Relaxed structures: MgCN2

The crystal structure of MgCN2 was changed from P63/mmc to Pnma, R-3m or I-42d. The composition was held, and the atoms and the lattice relaxed within each structure's symmetry.

MgCN2 (P63/mmc), relaxed in N12 (VASP):
{"group": "P6_3/mmc", "cell": {"a": 3.229, "c": 9.356}, "sites": [["C", "2c", "1/3", "2/3", 0.25], ["Mg", "2a", 0, 0, 0], ["N", "4f", "1/3", "2/3", 0.1205]]}

MgCN2 (Pnma), relaxed in r2SCAN (our DFT code):
{"group": "Pnma", "cell": {"a": 10.817, "b": 3.261, "c": 4.791}, "sites": [["C", "4c", 0.1211, 0.75, 0.5761], ["Mg", "4c", 0.1282, 0.25, 0.0737], ["N", "4c", 0.0651, 0.75, 0.7972], ["N", "4c", 0.1834, 0.75, 0.362]]}

MgCN2 (Pnma), relaxed in PBEsol (VASP):
{"group": "Pnma", "cell": {"a": 10.782, "b": 3.253, "c": 4.782}, "sites": [["C", "4c", 0.121, 0.75, 0.5727], ["Mg", "4c", 0.1284, 0.25, 0.0708], ["N", "4c", 0.0641, 0.75, 0.7953], ["N", "4c", 0.1844, 0.75, 0.3574]]}

MgCN2 (Pnma), relaxed in N12 (VASP):
{"group": "Pnma", "cell": {"a": 10.712, "b": 3.226, "c": 4.767}, "sites": [["C", "4c", 0.1212, 0.75, 0.5769], ["Mg", "4c", 0.1276, 0.25, 0.0744], ["N", "4c", 0.0657, 0.75, 0.7981], ["N", "4c", 0.1825, 0.75, 0.3625]]}

MgCN2 (R-3m), relaxed in r2SCAN (our DFT code):
{"group": "R-3m", "cell": {"a": 3.264, "c": 14.125}, "sites": [["C", "3b", 0, 0, 0.5], ["Mg", "3a", 0, 0, 0], ["N", "6c", 0, 0, 0.4134]]}

MgCN2 (R-3m), relaxed in N12 (VASP):
{"group": "R-3m", "cell": {"a": 3.232, "c": 14.027}, "sites": [["C", "3b", 0, 0, 0.5], ["Mg", "3a", 0, 0, 0], ["N", "6c", 0, 0, 0.4136]]}

MgCN2 (I-42d), relaxed in r2SCAN (our DFT code):
{"group": "I-42d", "cell": {"a": 8.897, "c": 5.576}, "sites": [["C", "8d", 0.0662, 0.25, 0.625], ["Mg", "8d", 0.0502, 0.75, 0.125], ["N", "16e", 0.0687, 0.1939, 0.8252]]}

MgCN2 (I-42d), relaxed in N12 (VASP):
{"group": "I-42d", "cell": {"a": 8.904, "c": 5.486}, "sites": [["C", "8d", 0.0694, 0.25, 0.625], ["Mg", "8d", 0.0485, 0.75, 0.125], ["N", "16e", 0.0719, 0.1935, 0.8259]]}
